Relaxed structures: CoF2

In CoF2, one Co atom in 8 was replaced by Ni, In or Bi. All runs used one cell of 24 atoms, in which the atoms and the lattice relaxed.

CoF2 (started in P42/mnm), spin-polarized, relaxed in LDA+U (SIESTA):
{"group": "Cmmm", "cell": {"a": 6.473, "b": 6.474, "c": 3.142}, "sites": [["Co", "2a", 0, 0, 0], ["Co", "2c", 0, 0.5, 0.5], ["F", "4h", 0.1961, 0, 0.5], ["F", "4i", 0, 0.3039, 0]]}

Ni substituting for Co in CoF2 (P42/mnm), 1 in 8, spin-polarized, relaxed in PBEsol (GPAW):
{"group": "Immm", "cell": {"a": 6.575, "b": 6.581, "c": 12.596}, "sites": [["Co", "2d", 0, 0.5, 0], ["Co", "4i", 0, 0, 0.1247], ["Co", "4i", 0, 0, 0.3756], ["Co", "4j", 0, 0.5, 0.2513], ["F", "4g", 0, 0.1975, 0], ["F", "4h", 0, 0.1976, 0.5], ["F", "8l", 0, 0.1972, 0.25], ["F", "8m", 0.1967, 0.5, 0.3772], ["F", "8m", 0.1968, 0.5, 0.1256], ["Ni", "2b", 0, 0.5, 0.5]]}

Ni substituting for Co in CoF2 (P42/mnm), 1 in 8, spin-polarized, relaxed in LDA+U (SIESTA):
{"group": "Immm", "cell": {"a": 6.47, "b": 6.472, "c": 12.513}, "sites": [["Co", "2d", 0, 0.5, 0], ["Co", "4i", 0, 0, 0.1245], ["Co", "4i", 0, 0, 0.3754], ["Co", "4j", 0, 0.5, 0.251], ["F", "4e", 0.1974, 0, 0], ["F", "4f", 0.1967, 0, 0.5], ["F", "8l", 0, 0.3039, 0.1256], ["F", "8l", 0, 0.3044, 0.3774], ["F", "8m", 0.1963, 0, 0.2501], ["Ni", "2b", 0, 0.5, 0.5]]}

In substituting for Co in CoF2 (P42/mnm), 1 in 8, spin-polarized, relaxed in PBEsol (GPAW):
{"group": "Immm", "cell": {"a": 6.641, "b": 6.686, "c": 12.819}, "sites": [["Co", "2d", 0, 0.5, 0], ["Co", "4i", 0, 0, 0.13], ["Co", "4i", 0, 0, 0.3751], ["Co", "4j", 0, 0.5, 0.2433], ["F", "4e", 0.1892, 0, 0], ["F", "4f", 0.1946, 0, 0.5], ["F", "8l", 0, 0.3011, 0.1231], ["F", "8l", 0, 0.3041, 0.3719], ["F", "8m", 0.198, 0, 0.2522], ["In", "2b", 0, 0.5, 0.5]]}

Bi substituting for Co in CoF2 (P42/mnm), 1 in 8, spin-polarized, relaxed in PBEsol (GPAW) (doubtful):
{"group": "Immm", "cell": {"a": 6.746, "b": 6.748, "c": 12.966}, "sites": [["Bi", "2b", 0, 0.5, 0.5], ["Co", "2d", 0, 0.5, 0], ["Co", "4i", 0, 0, 0.1269], ["Co", "4i", 0, 0, 0.3684], ["Co", "4j", 0, 0.5, 0.2387], ["F", "4g", 0, 0.1929, 0], ["F", "4h", 0, 0.1747, 0.5], ["F", "8l", 0, 0.1981, 0.2478], ["F", "8m", 0.199, 0.5, 0.1218], ["F", "8m", 0.2025, 0.5, 0.3609]]}
